Crystal record: NiAuIn2 (C2/m)

The starting structure is that of NiIn (P6/mmm), with 1/2 of the Ni replaced by Au in one ordered arrangement.

How was it computed?
The DFT code relaxed the cell in PBEsol, with the DFT code's soft PAW datasets, plane waves to 420 eV, Gaussian smearing of 0.1 eV. A copy was also relaxed with the machine-learned potential PET-OMat-S.

Computing times, on virtual CPUs of a shared Intel Xeon (Granite Rapids) server
Method | k-points | One run
PBEsol | 5×5×6 | 65 s on 4 CPUs
r2SCAN | 5×5×6 | 91 s on 4 CPUs
PET-OMat-S | n/a | under 1 s on 1 CPU
One run is the wall time to compute the 12-atom cell from scratch, at fixed geometry with those k-points, plus any analysis of its bands, orbitals and charges, which differs between methods.

The density of states is a broadened average over interpolated bands, and can be 20% or more from the value at the Fermi level itself. The properties listed below are for a state with no moment on Ni.

Where are the atoms?
The crystal is monoclinic, C2/m (No. 12), with a = 10.759 Å, b = 9.025 Å, c = 5.423 Å, β = 117.8°. Its sites are Ni 4i (3/4, 0, 0.004), 2d (0, 1/2, 1/2); In 8j (0.3392, 0.242, 0.302), 2a (0, 0, 0), 2b (0, 1/2, 0); Au 2c (0, 0, 1/2), 4i (0.2576, 0, 0.506).

What is known of its stability?
At 0 K, PBEsol finds no imaginary vibration at the zone centre.

What does the calculation predict?
Method | Formation energy (eV/atom) | Bulk modulus (GPa) | Density of states within 0.4 eV of E_F (states/eV per atom) | Shear modulus (GPa)
PBEsol | −0.175 | 107 | 0.41 | 38
PET-OMat-S | −0.151 | 88 | n/a | 28